Relaxed structures: Ru8GeSi7

The amount of Sb in Ru8GeSi7 was varied, by putting it in place of one Si atom (site 5 of 5) in cells of 32 and 16 atoms. In each cell the atoms and the lattice relaxed.

Ru8GeSi7 (P4/mmm), relaxed in PBEsol (our DFT code):
{"group": "P4/mmm", "cell": {"a": 4.128, "c": 11.71}, "sites": [["Ge", "1a", 0, 0, 0], ["Ru", "4i", 0, 0.5, 0.128], ["Ru", "4i", 0, 0.5, 0.3758], ["Si", "1b", 0, 0, 0.5], ["Si", "1c", 0.5, 0.5, 0], ["Si", "1d", 0.5, 0.5, 0.5], ["Si", "2g", 0, 0, 0.2518], ["Si", "2h", 0.5, 0.5, 0.2512]]}

Ru8GeSi7 (P4/mmm), relaxed in LAK (VASP):
{"group": "P4/mmm", "cell": {"a": 4.17, "c": 11.827}, "sites": [["Ge", "1a", 0, 0, 0], ["Ru", "4i", 0, 0.5, 0.1284], ["Ru", "4i", 0, 0.5, 0.376], ["Si", "1b", 0, 0, 0.5], ["Si", "1c", 0.5, 0.5, 0], ["Si", "1d", 0.5, 0.5, 0.5], ["Si", "2g", 0, 0, 0.2522], ["Si", "2h", 0.5, 0.5, 0.2513]]}

Ru8GeSi7 (P4/mmm), relaxed in HSE06 (our DFT code):
{"group": "P4/mmm", "cell": {"a": 4.115, "c": 11.667}, "sites": [["Ge", "1a", 0, 0, 0], ["Ru", "4i", 0, 0.5, 0.1281], ["Ru", "4i", 0, 0.5, 0.3759], ["Si", "1b", 0, 0, 0.5], ["Si", "1c", 0.5, 0.5, 0], ["Si", "1d", 0.5, 0.5, 0.5], ["Si", "2g", 0, 0, 0.2518], ["Si", "2h", 0.5, 0.5, 0.2511]]}

Ru8GeSi7 (P4/mmm), relaxed in HSE12s (our DFT code):
{"group": "P4/mmm", "cell": {"a": 4.102, "c": 11.625}, "sites": [["Ge", "1a", 0, 0, 0], ["Ru", "4i", 0, 0.5, 0.1281], ["Ru", "4i", 0, 0.5, 0.3759], ["Si", "1b", 0, 0, 0.5], ["Si", "1c", 0.5, 0.5, 0], ["Si", "1d", 0.5, 0.5, 0.5], ["Si", "2g", 0, 0, 0.2518], ["Si", "2h", 0.5, 0.5, 0.2511]]}

Ru8GeSi7 (P4/mmm), relaxed in rev-vdW-DF2 (CP2K):
{"group": "P4/mmm", "cell": {"a": 4.17, "c": 11.834}, "sites": [["Ge", "1a", 0, 0, 0], ["Ru", "4i", 0, 0.5, 0.1286], ["Ru", "4i", 0, 0.5, 0.3759], ["Si", "1b", 0, 0, 0.5], ["Si", "1c", 0.5, 0.5, 0], ["Si", "1d", 0.5, 0.5, 0.5], ["Si", "2g", 0, 0, 0.2521], ["Si", "2h", 0.5, 0.5, 0.2514]]}

Sb substituting for Si (site 5 of 5) in Ru8GeSi7 (P4/mmm), 7.14% Sb, relaxed in r2SCAN (our DFT code):
{"group": "I4/mmm", "cell": {"a": 5.901, "c": 23.587}, "sites": [["Ge", "4e", 0, 0, 0.25], ["Ru", "16m", 0.2446, 0.2446, 0.436], ["Ru", "16m", 0.2499, 0.2499, 0.3135], ["Sb", "2a", 0, 0, 0], ["Si", "2b", 0, 0, 0.5], ["Si", "4c", 0, 0.5, 0], ["Si", "4d", 0, 0.5, 0.25], ["Si", "4e", 0, 0, 0.1271], ["Si", "4e", 0, 0, 0.3738], ["Si", "8g", 0, 0.5, 0.1257]]}

Sb substituting for Si (site 5 of 5) in Ru8GeSi7 (P4/mmm), 7.14% Sb, relaxed in PBEsol (our DFT code):
{"group": "I4/mmm", "cell": {"a": 5.892, "c": 23.546}, "sites": [["Ge", "4e", 0, 0, 0.25], ["Ru", "16m", 0.2446, 0.2446, 0.436], ["Ru", "16m", 0.2499, 0.2499, 0.3134], ["Sb", "2a", 0, 0, 0], ["Si", "2b", 0, 0, 0.5], ["Si", "4c", 0, 0.5, 0], ["Si", "4d", 0, 0.5, 0.25], ["Si", "4e", 0, 0, 0.127], ["Si", "4e", 0, 0, 0.3737], ["Si", "8g", 0, 0.5, 0.1257]]}

Sb substituting for Si (site 5 of 5) in Ru8GeSi7 (P4/mmm), 7.14% Sb, relaxed in HSE06 (our DFT code):
{"group": "I4/mmm", "cell": {"a": 5.875, "c": 23.481}, "sites": [["Ge", "4e", 0, 0, 0.2501], ["Ru", "16m", 0.2448, 0.2448, 0.4361], ["Ru", "16m", 0.2499, 0.2499, 0.3135], ["Sb", "2a", 0, 0, 0], ["Si", "2b", 0, 0, 0.5], ["Si", "4c", 0, 0.5, 0], ["Si", "4d", 0, 0.5, 0.25], ["Si", "4e", 0, 0, 0.1273], ["Si", "4e", 0, 0, 0.3739], ["Si", "8g", 0, 0.5, 0.1257]]}

Sb substituting for Si (site 5 of 5) in Ru8GeSi7 (P4/mmm), 7.14% Sb, relaxed in HSE12s (our DFT code):
{"group": "I4/mmm", "cell": {"a": 5.854, "c": 23.401}, "sites": [["Ge", "4e", 0, 0, 0.2501], ["Ru", "16m", 0.2449, 0.2449, 0.4361], ["Ru", "16m", 0.2499, 0.2499, 0.3135], ["Sb", "2a", 0, 0, 0], ["Si", "2b", 0, 0, 0.5], ["Si", "4c", 0, 0.5, 0], ["Si", "4d", 0, 0.5, 0.25], ["Si", "4e", 0, 0, 0.1273], ["Si", "4e", 0, 0, 0.374], ["Si", "8g", 0, 0.5, 0.1257]]}

Sb substituting for Si (site 5 of 5) in Ru8GeSi7 (P4/mmm), 14.3% Sb, relaxed in r2SCAN (our DFT code):
{"group": "P4/mmm", "cell": {"a": 4.159, "c": 12.153}, "sites": [["Ge", "1a", 0, 0, 0], ["Ru", "4i", 0, 0.5, 0.1228], ["Ru", "4i", 0, 0.5, 0.3595], ["Sb", "1b", 0, 0, 0.5], ["Si", "1c", 0.5, 0.5, 0], ["Si", "1d", 0.5, 0.5, 0.5], ["Si", "2g", 0, 0, 0.2418], ["Si", "2h", 0.5, 0.5, 0.2438]]}

Sb substituting for Si (site 5 of 5) in Ru8GeSi7 (P4/mmm), 14.3% Sb, relaxed in PBEsol (our DFT code):
{"group": "P4/mmm", "cell": {"a": 4.157, "c": 12.097}, "sites": [["Ge", "1a", 0, 0, 0], ["Ru", "4i", 0, 0.5, 0.1231], ["Ru", "4i", 0, 0.5, 0.3604], ["Sb", "1b", 0, 0, 0.5], ["Si", "1c", 0.5, 0.5, 0], ["Si", "1d", 0.5, 0.5, 0.5], ["Si", "2g", 0, 0, 0.2422], ["Si", "2h", 0.5, 0.5, 0.2441]]}

Sb substituting for Si (site 5 of 5) in Ru8GeSi7 (P4/mmm), 14.3% Sb, relaxed in LAK (VASP):
{"group": "P4/mmm", "cell": {"a": 4.195, "c": 12.285}, "sites": [["Ge", "1a", 0, 0, 0], ["Ru", "4i", 0, 0.5, 0.1229], ["Ru", "4i", 0, 0.5, 0.3591], ["Sb", "1b", 0, 0, 0.5], ["Si", "1c", 0.5, 0.5, 0], ["Si", "1d", 0.5, 0.5, 0.5], ["Si", "2g", 0, 0, 0.2417], ["Si", "2h", 0.5, 0.5, 0.2435]]}

Sb substituting for Si (site 5 of 5) in Ru8GeSi7 (P4/mmm), 14.3% Sb, relaxed in HSE06 (our DFT code):
{"group": "P4/mmm", "cell": {"a": 4.164, "c": 11.95}, "sites": [["Ge", "1a", 0, 0, 0], ["Ru", "4i", 0, 0.5, 0.1246], ["Ru", "4i", 0, 0.5, 0.3641], ["Sb", "1b", 0, 0, 0.5], ["Si", "1c", 0.5, 0.5, 0], ["Si", "1d", 0.5, 0.5, 0.5], ["Si", "2g", 0, 0, 0.2422], ["Si", "2h", 0.5, 0.5, 0.2445]]}

Sb substituting for Si (site 5 of 5) in Ru8GeSi7 (P4/mmm), 14.3% Sb, relaxed in HSE12s (our DFT code):
{"group": "P4/mmm", "cell": {"a": 4.149, "c": 11.915}, "sites": [["Ge", "1a", 0, 0, 0], ["Ru", "4i", 0, 0.5, 0.1245], ["Ru", "4i", 0, 0.5, 0.3639], ["Sb", "1b", 0, 0, 0.5], ["Si", "1c", 0.5, 0.5, 0], ["Si", "1d", 0.5, 0.5, 0.5], ["Si", "2g", 0, 0, 0.2422], ["Si", "2h", 0.5, 0.5, 0.2445]]}

Sb substituting for Si (site 5 of 5) in Ru8GeSi7 (P4/mmm), 14.3% Sb, relaxed in rev-vdW-DF2 (CP2K):
{"group": "P4/mmm", "cell": {"a": 4.201, "c": 12.286}, "sites": [["Ge", "1a", 0, 0, 0], ["Ru", "4i", 0, 0.5, 0.1228], ["Ru", "4i", 0, 0.5, 0.3575], ["Sb", "1b", 0, 0, 0.5], ["Si", "1c", 0.5, 0.5, 0], ["Si", "1d", 0.5, 0.5, 0.5], ["Si", "2g", 0, 0, 0.2417], ["Si", "2h", 0.5, 0.5, 0.2441]]}
